Relaxed structures: Li2Sr2CTe

One point defect at a time was put into Li2Sr2CTe: Li vacancy (11-fold site); Te interstitial. The perfect cell has 24 atoms. Its lattice was held, and the atoms relaxed.

Li2Sr2CTe (Pmn21), relaxed in PBEsol (VASP):
{"group": "Pmn2_1", "cell": {"a": 4.101, "b": 7.497, "c": 8.483}, "sites": [["C", "2a", 0, 0.9819, 0.9172], ["Li", "2a", 0, 0.0978, 0.5285], ["Li", "2a", 0, 0.6911, 0.9448], ["Sr", "2a", 0, 0.1856, 0.1839], ["Sr", "2a", 0, 0.7804, 0.3211], ["Te", "2a", 0, 0.4762, 0.6044]]}

A neutral Li vacancy (11-fold site) in Li2Sr2CTe (Pmn21), 24-atom cell, spin-polarized, relaxed in PBEsol (VASP):
23
Lattice="8.2027 0 0 4.1014 -7.4968 0 -4.1014 0 -8.4833" pbc="T T T"
Li 4.101 -0.726 -8.256
Te 4.101 -3.551 -7.636
Te 0 -3.664 -7.502
Sr 2.114 -6.184 -6.957
Sr 6.089 -6.184 -6.957
Sr 2.015 -1.685 -5.716
Sr 6.188 -1.685 -5.716
C 8.203 -7.428 -4.938
C 4.101 -7.335 -4.926
Li 8.203 -5.224 -4.769
Li 4.101 -5.157 -4.714
Li 2.078 -6.776 -3.949
Li 6.124 -6.776 -3.949
Te 2.032 -3.932 -3.356
Te 6.17 -3.932 -3.356
Sr 0 -1.387 -2.632
Sr 4.101 -1.385 -2.62
Sr 4.101 -5.748 -1.551
Sr 8.203 -5.88 -1.509
C 1.903 -0.09 -0.895
C 6.3 -0.09 -0.895
Li 2.167 -2.203 -0.386
Li 6.035 -2.203 -0.386

A neutral Te interstitial in Li2Sr2CTe (Pmn21), 24-atom cell, relaxed in PBEsol (VASP):
25
Lattice="8.2027 0 0 4.1014 -7.4968 0 -4.1014 0 -8.4833" pbc="T T T"
Li 0.448 -0.86 -8.058
Li 3.665 -0.86 -8.058
Te 0.1 -3.643 -7.444
Te 4.012 -3.643 -7.444
Sr 6.158 -6.085 -6.866
Sr 2.056 -6.036 -6.494
Sr 6.158 -1.674 -5.788
Sr 2.056 -1.625 -5.53
C 4.086 -7.308 -5.111
C 8.23 -7.308 -5.111
Li 4.172 -5.14 -4.672
Li 8.143 -5.14 -4.672
Li 6.158 -6.706 -4.026
Li 2.056 -6.79 -3.828
Te 6.158 -3.849 -3.354
Te 2.056 -3.974 -3.284
Sr 0.003 -1.312 -2.774
Sr 4.11 -1.312 -2.774
C 6.158 -7.303 -2.244
Sr 4.141 -5.791 -1.507
Sr 8.175 -5.791 -1.507
C 6.158 -0.186 -0.837
Li 6.158 -2.526 -0.655
Li 2.056 -3.26 -0.526
Te 2.056 -0.631 -0.314
